Relaxed structures: ErRu2Si2

Films of ErRu2Si2 with (100) faces were cut to different thicknesses. Each has the bulk's composition, and bare surfaces. The in-plane lattice was held at the bulk's, and all atoms relaxed.

ErRu2Si2 (I4/mmm), spin-polarized, relaxed in PBEsol:
{"group": "I4/mmm", "cell": {"a": 4.137, "c": 9.492}, "sites": [["Er", "2a", 0, 0, 0], ["Ru", "4d", 0, 0.5, 0.25], ["Si", "4e", 0, 0, 0.3687]]}

The (100) surface of ErRu2Si2 (I4/mmm), 4.1 Å film, spin-polarized, relaxed in PBEsol:
10
Lattice="9.4918 0 0 0 4.1368 0 0 0 15.0684" pbc="T T F"
Si 1.298 2.068 6.435
Si 8.194 2.068 6.435
Ru 2.384 0 6.558
Ru 7.107 0 6.558
Er 4.746 2.068 6.748
Er 0 0 8.32
Ru 2.361 2.068 8.51
Ru 7.13 2.068 8.51
Si 3.448 0 8.633
Si 6.044 0 8.633

The (100) surface of ErRu2Si2 (I4/mmm), 6.2 Å film, spin-polarized, relaxed in PBEsol:
15
Lattice="9.4918 0 0 0 4.1368 0 0 0 17.1368" pbc="T T F"
Si 1.253 2.068 6.498
Si 8.239 2.068 6.498
Ru 2.385 0 6.559
Ru 7.107 0 6.559
Er 4.746 2.068 6.562
Er 0 0 8.568
Si 3.524 0 8.568
Si 5.968 0 8.568
Ru 2.377 2.068 8.568
Ru 7.115 2.068 8.568
Ru 2.385 0 10.578
Ru 7.107 0 10.578
Si 1.253 2.068 10.638
Er 4.746 2.068 10.575
Si 8.239 2.068 10.638

The (100) surface of ErRu2Si2 (I4/mmm), 8.3 Å film, spin-polarized, relaxed in PBEsol:
20
Lattice="9.4918 0 0 0 4.1368 0 0 0 19.2052" pbc="T T F"
Si 1.283 2.068 6.486
Si 8.208 2.068 6.486
Ru 2.412 0 6.554
Ru 7.079 0 6.554
Er 4.746 2.068 6.552
Er 0 0 8.483
Si 3.518 0 8.598
Si 5.974 0 8.598
Ru 2.387 2.068 8.575
Ru 7.104 2.068 8.575
Ru 2.358 0 10.63
Ru 7.133 0 10.63
Si 1.228 2.068 10.608
Si 8.264 2.068 10.608
Er 4.746 2.068 10.722
Er 0 0 12.654
Si 3.463 0 12.719
Si 6.029 0 12.719
Ru 2.333 2.068 12.651
Ru 7.158 2.068 12.651
